PdPtPb8 (C222)

This crystal was modelled from PtSn4 (Ccce) by replacing Sn by Pb, then replacing 50% of the Pt by Pd in an ordered pattern.

We optimised the atoms and lattice with plane-wave PBEsol in VASP, keeping the symmetry. For comparison we relaxed it with the machine-learned potential SevenNet-0.

Computing times, on virtual CPUs of a shared server
Method | k-points | One run
PBEsol (VASP) | 5×5×5 | 3.8 min on 2 CPUs
SevenNet-0 | n/a | under 1 s on 1 CPU
One run is the wall time to compute the 10-atom cell from scratch, at fixed geometry with those k-points, plus any analysis of its bands, orbitals and charges, which differs between methods.

The density of states is a broadened average over interpolated bands, and can be 20% or more from the value at the Fermi level itself. The k-mesh alone can make changes of about 3% in the density of states, so its trend here is hardly resolved.

Property | Method and value
Formation energy (eV/atom) | PBEsol gives −0.122, SevenNet-0 gives −0.141
Volume per atom (Å³) | PBEsol gives 26.94, SevenNet-0 gives 29.07
Density of states within 0.4 eV of E_F (states/eV per atom) | PBEsol gives 0.50

It has no band gap in PBEsol.

At 0 K, SevenNet-0 finds almost no stiffness against one strain.

Orthorhombic, C222 (No. 21), with a = 6.677 Å, b = 12.120 Å, c = 6.657 Å
Pb 8l (0.170, 0.1232, 0.173), 8l (0.170, 0.6234, 0.327)
Pd 2b (0, 1/2, 0)
Pt 2d (0, 0, 1/2)